Relaxed structures: CHN

In CHN, every H atom was replaced by F, Cl or Br. Each began in the structure of CHN, and the atoms and the lattice relaxed within its symmetry.

CHN (I4mm), relaxed in rVV10 (our DFT code):
{"group": "I4mm", "cell": {"a": 4.218, "c": 4.269}, "sites": [["C", "2a", 0, 0, 0.0039], ["H", "2a", 0, 0, 0.7487], ["N", "2a", 0, 0, 0.2751]]}

CHN (I4mm), relaxed in optB88-vdW (VASP):
{"group": "I4mm", "cell": {"a": 4.198, "c": 4.282}, "sites": [["C", "2a", 0, 0, 0.0038], ["H", "2a", 0, 0, 0.7499], ["N", "2a", 0, 0, 0.274]]}

CHN (I4mm), relaxed in LDA (CP2K):
{"group": "I4mm", "cell": {"a": 4.004, "c": 4.099}, "sites": [["C", "2a", 0, 0, 0.0051], ["H", "2a", 0, 0, 0.7351], ["N", "2a", 0, 0, 0.2875]]}

CFN (I4mm), relaxed in r2SCAN+D3(BJ) (our DFT code) (doubtful):
{"group": "I4mm", "cell": {"a": 4.23, "c": 5.348}, "sites": [["C", "2a", 0, 0, 0.015], ["F", "2a", 0, 0, 0.7816], ["N", "2a", 0, 0, 0.2311]]}

CFN (I4mm), relaxed in rVV10 (our DFT code):
{"group": "I4mm", "cell": {"a": 4.214, "c": 5.352}, "sites": [["C", "2a", 0, 0, 0.0157], ["F", "2a", 0, 0, 0.7787], ["N", "2a", 0, 0, 0.2334]]}

CFN (I4mm), relaxed in optB88-vdW (VASP):
{"group": "I4mm", "cell": {"a": 4.186, "c": 5.346}, "sites": [["C", "2a", 0, 0, 0.0159], ["F", "2a", 0, 0, 0.7782], ["N", "2a", 0, 0, 0.2336]]}

CFN (I4mm), relaxed in LDA (CP2K):
{"group": "I4mm", "cell": {"a": 4.061, "c": 5.204}, "sites": [["C", "2a", 0, 0, 0.0151], ["F", "2a", 0, 0, 0.7743], ["N", "2a", 0, 0, 0.2384]]}

CClN (I4mm), relaxed in rVV10 (our DFT code):
{"group": "I4mm", "cell": {"a": 4.902, "c": 5.616}, "sites": [["C", "2a", 0, 0, 0.0366], ["Cl", "2a", 0, 0, 0.7467], ["N", "2a", 0, 0, 0.2444]]}

CClN (I4mm), relaxed in optB88-vdW (VASP):
{"group": "I4mm", "cell": {"a": 4.863, "c": 5.628}, "sites": [["C", "2a", 0, 0, 0.0359], ["Cl", "2a", 0, 0, 0.7486], ["N", "2a", 0, 0, 0.2432]]}

CClN (I4mm), relaxed in LDA (CP2K):
{"group": "I4mm", "cell": {"a": 4.804, "c": 5.449}, "sites": [["C", "2a", 0, 0, 0.0363], ["Cl", "2a", 0, 0, 0.7412], ["N", "2a", 0, 0, 0.2501]]}

CBrN (I4mm), unstable to distortion according to a learned potential, relaxed in rVV10 (our DFT code):
{"group": "I4mm", "cell": {"a": 5.135, "c": 5.69}, "sites": [["Br", "2a", 0, 0, 0.7292], ["C", "2a", 0, 0, 0.0468], ["N", "2a", 0, 0, 0.2517]]}

CBrN (I4mm), unstable to distortion according to a learned potential, relaxed in optB88-vdW (VASP):
{"group": "I4mm", "cell": {"a": 5.12, "c": 5.698}, "sites": [["Br", "2a", 0, 0, 0.7303], ["C", "2a", 0, 0, 0.0464], ["N", "2a", 0, 0, 0.251]]}

CBrN (I4mm), unstable to distortion according to a learned potential, relaxed in LDA (CP2K):
{"group": "I4mm", "cell": {"a": 5.045, "c": 5.579}, "sites": [["Br", "2a", 0, 0, 0.7266], ["C", "2a", 0, 0, 0.0462], ["N", "2a", 0, 0, 0.255]]}
